Relaxed structures: MgSiAs2

Biaxial strain was applied to MgSiAs2 in the (100) plane. Positive strain is tensile. The atoms and the rest of the lattice relaxed, so that the only stress is the imposed one.

MgSiAs2 (I-42d), -0.8% biaxial strain in the (100) plane, relaxed in r2SCAN (VASP):
{"group": "I2_12_12_1", "cell": {"a": 5.864, "b": 5.956, "c": 10.614}, "sites": [["As", "4a", 0.2148, 0.5, 0.25], ["As", "4b", 0.25, 0.0369, 0], ["Mg", "4c", 0, 0.25, 0.6243], ["Si", "4c", 0, 0.25, 0.1254]]}

MgSiAs2 (I-42d), -0.8% biaxial strain in the (100) plane, relaxed in PBEsol (VASP):
{"group": "I2_12_12_1", "cell": {"a": 5.888, "b": 5.983, "c": 10.532}, "sites": [["As", "4a", 0.2148, 0.5, 0.25], ["As", "4b", 0.25, 0.0371, 0], ["Mg", "4c", 0, 0.25, 0.6242], ["Si", "4c", 0, 0.25, 0.1255]]}

MgSiAs2 (I-42d), +0.8% biaxial strain in the (100) plane, relaxed in r2SCAN (VASP):
{"group": "I2_12_12_1", "cell": {"a": 5.867, "b": 5.959, "c": 10.785}, "sites": [["As", "4a", 0.2146, 0, 0.25], ["As", "4b", 0.25, 0.4629, 0], ["Mg", "4c", 0, 0.25, 0.6243], ["Si", "4c", 0, 0.25, 0.1254]]}

MgSiAs2 (I-42d), +0.8% biaxial strain in the (100) plane, relaxed in PBEsol (VASP):
{"group": "I2_12_12_1", "cell": {"a": 5.888, "b": 5.983, "c": 10.701}, "sites": [["As", "4a", 0.2146, 0, 0.25], ["As", "4b", 0.25, 0.4627, 0], ["Mg", "4c", 0, 0.25, 0.6242], ["Si", "4c", 0, 0.25, 0.1255]]}

MgSiAs2 (I-42d), +1.6% biaxial strain in the (100) plane, relaxed in r2SCAN (VASP):
{"group": "I2_12_12_1", "cell": {"a": 5.821, "b": 6.006, "c": 10.871}, "sites": [["As", "4a", 0.2154, 0, 0.25], ["As", "4b", 0.25, 0.462, 0], ["Mg", "4c", 0, 0.25, 0.6237], ["Si", "4c", 0, 0.25, 0.1257]]}

MgSiAs2 (I-42d), +1.6% biaxial strain in the (100) plane, relaxed in PBEsol (VASP):
{"group": "I2_12_12_1", "cell": {"a": 5.84, "b": 6.031, "c": 10.786}, "sites": [["As", "4a", 0.2155, 0, 0.25], ["As", "4b", 0.25, 0.4617, 0], ["Mg", "4c", 0, 0.25, 0.6234], ["Si", "4c", 0, 0.25, 0.1259]]}

MgSiAs2 (I-42d), +1.6% biaxial strain in the (100) plane, other dimensions held, relaxed in r2SCAN (VASP):
{"group": "I2_12_12_1", "cell": {"a": 5.911, "b": 6.006, "c": 10.871}, "sites": [["As", "4a", 0.2137, 0, 0.25], ["As", "4b", 0.25, 0.4621, 0], ["Mg", "4c", 0, 0.25, 0.6244], ["Si", "4c", 0, 0.25, 0.1253]]}

MgSiAs2 (I-42d), +1.6% biaxial strain in the (100) plane, other dimensions held, relaxed in PBEsol (VASP):
{"group": "I2_12_12_1", "cell": {"a": 5.936, "b": 6.031, "c": 10.786}, "sites": [["As", "4a", 0.2136, 0, 0.25], ["As", "4b", 0.25, 0.4618, 0], ["Mg", "4c", 0, 0.25, 0.6243], ["Si", "4c", 0, 0.25, 0.1254]]}
